Relaxed structures: Ti4Mo3

The outermost plane of Ti on both faces of a (10-11) film of Ti4Mo3 was replaced by Nb, Hf or Ta. The film has 21 atoms in its cell. They relaxed, at the in-plane lattice that an earlier step gave it.

A (10-11) film of Ti4Mo3, about 11 Å thick ({433} on the underlying cubic axes), relaxed in PBEsol:
21
Lattice="6.915 0.0007 0 -1.4177 4.1942 0 0 0 23.7591" pbc="T T F"
Ti 2.535 0.857 6.613
Ti 5.16 4.081 7.135
Mo 2.588 3.211 7.778
Mo 0.062 2.358 8.101
Mo 4.417 1.493 8.623
Ti 1.728 0.584 9.128
Ti 4.749 3.942 9.743
Ti 2.23 3.09 10.249
Ti -0.33 2.225 10.82
Mo 4.007 1.354 11.367
Mo 1.418 0.479 11.88
Mo 4.327 3.799 12.392
Ti 1.749 2.928 12.939
Ti 6.104 2.063 13.51
Ti 3.585 1.212 14.016
Ti 1.109 0.375 14.631
Mo 3.917 3.661 15.136
Mo 1.357 2.795 15.658
Mo 5.746 1.942 15.981
Ti 3.173 1.073 16.624
Ti 0.302 0.102 17.146

A (10-11) film of Ti4Mo3, about 11 Å thick ({433} on the underlying cubic axes), with Nb for the outermost Ti, relaxed in PBEsol:
21
Lattice="6.915 0.0007 0 -1.4177 4.1942 0 0 0 23.5348" pbc="T T F"
Nb 2.338 0.79 6.558
Ti 5.202 4.095 6.974
Mo 2.57 3.206 7.624
Mo 0.05 2.353 8.002
Mo 4.402 1.488 8.495
Ti 1.748 0.591 9.081
Ti 4.745 3.941 9.593
Ti 2.236 3.092 10.138
Ti -0.35 2.219 10.703
Mo 4.008 1.355 11.257
Mo 1.418 0.479 11.767
Mo 4.326 3.799 12.278
Ti 1.768 2.934 12.832
Ti 6.098 2.061 13.396
Ti 3.589 1.213 13.942
Ti 1.088 0.368 14.454
Mo 3.932 3.666 15.04
Mo 1.369 2.799 15.532
Mo 5.763 1.948 15.911
Ti 3.132 1.059 16.561
Nb 0.498 0.168 16.977

A (10-11) film of Ti4Mo3, about 11 Å thick ({433} on the underlying cubic axes), with Hf for the outermost Ti, relaxed in PBEsol:
21
Lattice="6.915 0.0007 0 -1.4177 4.1942 0 0 0 23.5348" pbc="T T F"
Hf 2.461 0.832 6.361
Ti 5.128 4.07 7.017
Mo 2.598 3.215 7.671
Mo 0.076 2.363 7.961
Mo 4.406 1.489 8.502
Ti 1.718 0.581 9.03
Ti 4.752 3.943 9.632
Ti 2.236 3.093 10.14
Ti -0.322 2.228 10.706
Mo 4.007 1.355 11.257
Mo 1.418 0.479 11.767
Mo 4.326 3.799 12.278
Ti 1.74 2.925 12.828
Ti 6.098 2.061 13.394
Ti 3.581 1.211 13.903
Ti 1.118 0.378 14.505
Mo 3.928 3.664 15.033
Mo 1.342 2.79 15.574
Mo 5.735 1.939 15.864
Ti 3.206 1.084 16.517
Hf 0.376 0.127 17.174

A (10-11) film of Ti4Mo3, about 11 Å thick ({433} on the underlying cubic axes), with Ta for the outermost Ti, relaxed in PBEsol:
21
Lattice="6.915 0.0007 0 -1.4177 4.1942 0 0 0 23.5348" pbc="T T F"
Ta 2.289 0.774 6.59
Ti 5.162 4.082 6.964
Mo 2.579 3.209 7.616
Mo 0.073 2.361 7.98
Mo 4.395 1.486 8.47
Ti 1.745 0.59 9.115
Ti 4.745 3.941 9.587
Ti 2.247 3.096 10.139
Ti -0.348 2.219 10.696
Mo 4.009 1.355 11.264
Mo 1.418 0.479 11.767
Mo 4.325 3.799 12.271
Ti 1.767 2.934 12.839
Ti 6.086 2.057 13.396
Ti 3.589 1.213 13.947
Ti 1.091 0.369 14.42
Mo 3.939 3.668 15.065
Mo 1.346 2.792 15.554
Mo 5.754 1.945 15.919
Ti 3.171 1.072 16.57
Ta 0.547 0.185 16.944
